SrLi3AuSb2 (R3m)

This crystal was modelled from SrAg3AuSb2 (R3m; itself made from SrAg4Sb2 by substitution) by replacing Ag by Li.

Method
PBEsol: plane-wave DFT (Quantum ESPRESSO), gave the structure
MACE-MPA-0: machine-learned potential, relaxed for itself

Computing times, on virtual CPUs of a shared server
Method | k-points | One run
PBEsol (Quantum ESPRESSO) | 11×11×11 | 3.3 min on 8 CPUs
MACE-MPA-0 | n/a | under 1 s on 1 CPU
One run is the wall time to compute the 7-atom cell from scratch, at fixed geometry with those k-points, plus any analysis of its bands, orbitals and charges, which differs between methods.

The density of states is a broadened average over interpolated bands, and can be 20% or more from the value at the Fermi level itself.

Structure
The crystal is trigonal (R3m). Its primitive cell in JSON:
{"lattice_angstrom": [[2.3117, 4.0039, 0.0], [-2.3117, 4.0039, 0.0], [0.0, -2.6693, 8.2057]], "species": ["Sr", "Li", "Li", "Li", "Sb", "Sb", "Au"], "fractional": [[0.0014, 0.0014, 0.0041], [0.1421, 0.1421, 0.4262], [0.4299, 0.4299, 0.2896], [0.5517, 0.5517, 0.6552], [0.2531, 0.2531, 0.7593], [0.7542, 0.7542, 0.2626], [0.8677, 0.8677, 0.603]]}

Stability
At 0 K, MACE-MPA-0 finds no imaginary vibration in a supercell of 56 atoms.

Properties
Property | Method and value
Formation energy (eV/atom) | PBEsol gives −0.729, MACE-MPA-0 gives −0.719
Volume per atom (Å³) | PBEsol gives 21.70, MACE-MPA-0 gives 22.40
Bulk modulus (GPa) | MACE-MPA-0 gives 43
Density of states at E_F (states/eV per atom) | PBEsol gives 0.07

It has no band gap in PBEsol.